Relaxed structures: Y2Ir4Ge3Si

One point defect at a time was put into Y2Ir4Ge3Si: Si vacancy; Y vacancy. The perfect cell has 40 atoms. Its lattice was held, and the atoms relaxed.

Y2Ir4Ge3Si (P-4m2), relaxed in r2SCAN:
{"group": "P-4m2", "cell": {"a": 4.172, "c": 10.031}, "sites": [["Ge", "1c", 0.5, 0.5, 0.5], ["Ge", "2g", 0, 0.5, 0.8664], ["Ir", "1a", 0, 0, 0], ["Ir", "1b", 0.5, 0.5, 0], ["Ir", "2g", 0, 0.5, 0.6255], ["Si", "1d", 0, 0, 0.5], ["Y", "2g", 0, 0.5, 0.2543]]}

Y2Ir4Ge3Si (P-4m2), relaxed in PBEsol:
{"group": "P-4m2", "cell": {"a": 4.151, "c": 9.997}, "sites": [["Ge", "1c", 0.5, 0.5, 0.5], ["Ge", "2g", 0, 0.5, 0.8658], ["Ir", "1a", 0, 0, 0], ["Ir", "1b", 0.5, 0.5, 0], ["Ir", "2g", 0, 0.5, 0.6256], ["Si", "1d", 0, 0, 0.5], ["Y", "2g", 0, 0.5, 0.2538]]}

A neutral Si vacancy in Y2Ir4Ge3Si (P-4m2), 40-atom cell, relaxed in r2SCAN:
{"group": "I-4m2", "cell": {"a": 8.344, "c": 20.062}, "sites": [["Ge", "8g", 0.2449, 0.2449, 0], ["Ge", "8i", 0, 0.2472, 0.1835], ["Ge", "8i", 0, 0.2508, 0.6823], ["Ir", "2c", 0, 0.5, 0.25], ["Ir", "2d", 0, 0.5, 0.75], ["Ir", "4e", 0, 0, 0.2515], ["Ir", "8h", 0.25, 0.25, 0.25], ["Ir", "8i", 0, 0.2498, 0.0636], ["Ir", "8i", 0, 0.2505, 0.5611], ["Si", "2b", 0, 0, 0.5], ["Si", "4f", 0, 0.5, 0.0005], ["Y", "8i", 0, 0.2512, 0.8766], ["Y", "8i", 0, 0.2513, 0.3772]]}

A neutral Si vacancy in Y2Ir4Ge3Si (P-4m2), 40-atom cell, relaxed in PBEsol:
{"group": "I-4m2", "cell": {"a": 8.302, "c": 19.994}, "sites": [["Ge", "8g", 0.2455, 0.2455, 0], ["Ge", "8i", 0, 0.2476, 0.183], ["Ge", "8i", 0, 0.2506, 0.682], ["Ir", "2c", 0, 0.5, 0.25], ["Ir", "2d", 0, 0.5, 0.75], ["Ir", "4e", 0, 0, 0.2514], ["Ir", "8h", 0.25, 0.25, 0.25], ["Ir", "8i", 0, 0.246, 0.0633], ["Ir", "8i", 0, 0.2509, 0.561], ["Si", "2b", 0, 0, 0.5], ["Si", "4f", 0, 0.5, 0.0016], ["Y", "8i", 0, 0.2516, 0.3771], ["Y", "8i", 0, 0.2517, 0.876]]}

A neutral Y vacancy in Y2Ir4Ge3Si (P-4m2), 40-atom cell, relaxed in r2SCAN:
39
Lattice="0 8.3442 0 -8.3442 0 0 4.1721 4.1721 10.0308" pbc="T T T"
Ir -4.172 4.174 0.026
Ir -6.259 6.258 0.02
Ir -2.085 6.258 0.02
Ir -4.172 8.343 0.026
Ge -6.288 4.143 1.337
Ge -2.056 4.143 1.337
Ge -6.288 8.373 1.337
Ge -2.056 8.373 1.337
Y -4.172 2.086 2.549
Y -4.172 6.258 2.533
Y 0 6.258 2.544
Ir -6.266 4.169 3.755
Ir -2.078 4.169 3.755
Ir -6.266 8.347 3.755
Ir -2.078 8.347 3.755
Ge -2.049 2.086 5.01
Ge 2.049 2.086 5.01
Si 0 4.15 5.03
Si -4.172 4.177 4.995
Ge -2.08 6.258 5.004
Ge 2.08 6.258 5.004
Si -4.172 8.34 4.995
Si 0 8.367 5.03
Ir -4.172 6.258 6.246
Ir 0 6.258 6.284
Ir -4.172 10.43 6.258
Ir 0 10.43 6.331
Y -2.08 4.164 7.493
Y 2.08 4.164 7.493
Y -2.08 8.352 7.493
Y 2.08 8.352 7.493
Ge -4.172 6.258 8.685
Ge 0 6.258 8.706
Ge -4.172 10.43 8.691
Ge 0 10.43 8.73
Ir -4.172 4.165 9.999
Ir -2.082 6.258 10.004
Ir 2.082 6.258 10.004
Ir -4.172 8.351 9.999

A neutral Y vacancy in Y2Ir4Ge3Si (P-4m2), 40-atom cell, relaxed in PBEsol:
39
Lattice="0 8.3019 0 -8.3019 0 0 4.151 4.151 9.9968" pbc="T T T"
Ir -4.151 4.151 0.029
Ir -6.229 6.226 0.024
Ir -2.073 6.226 0.024
Ir -4.151 8.302 0.029
Ge -6.26 4.118 1.339
Ge -2.042 4.118 1.339
Ge -6.26 8.334 1.339
Ge -2.042 8.334 1.339
Y -4.151 2.075 2.535
Y -4.151 6.226 2.52
Y 0 6.226 2.531
Ir -6.233 4.15 3.742
Ir -2.069 4.15 3.742
Ir -6.233 8.303 3.742
Ir -2.069 8.303 3.742
Ge -2.038 2.075 4.991
Ge 2.038 2.075 4.991
Si 0 4.129 5.011
Si -4.151 4.154 4.979
Ge -2.068 6.226 4.99
Ge 2.068 6.226 4.99
Si -4.151 8.299 4.979
Si 0 8.324 5.011
Ir -4.151 6.226 6.226
Ir -4.151 10.377 6.236
Ir 0 6.226 6.264
Ir 0 10.377 6.313
Y -2.067 4.141 7.474
Y 2.067 4.141 7.474
Y -2.067 8.312 7.474
Y 2.067 8.312 7.474
Ge -4.151 6.226 8.645
Ge 0 6.226 8.669
Ge -4.151 10.377 8.652
Ge 0 10.377 8.7
Ir -4.151 4.143 9.958
Ir -2.071 6.226 9.964
Ir 2.071 6.226 9.964
Ir -4.151 8.31 9.958
